Relaxed structures: GeSi2N4

In GeSi2N4, every Si atom was replaced by Sn or Hf. Each began in the structure of GeSi2N4, and the atoms and the lattice relaxed within its symmetry.

GeHf2N4 (P21/m), unstable to distortion according to a learned potential, relaxed in PBEsol:
{"group": "P2_1/m", "cell": {"a": 7.933, "b": 3.351, "c": 8.612, "beta": 117.17}, "sites": [["Ge", "2e", 0.1314, 0.25, 0.7723], ["Hf", "2e", 0.2892, 0.25, 0.4275], ["Hf", "2e", 0.4501, 0.75, 0.1459], ["N", "2e", 0.0007, 0.75, 0.7428], ["N", "2e", 0.2771, 0.25, 0.6586], ["N", "2e", 0.3439, 0.25, 0.9969], ["N", "2e", 0.3779, 0.75, 0.3498]]}
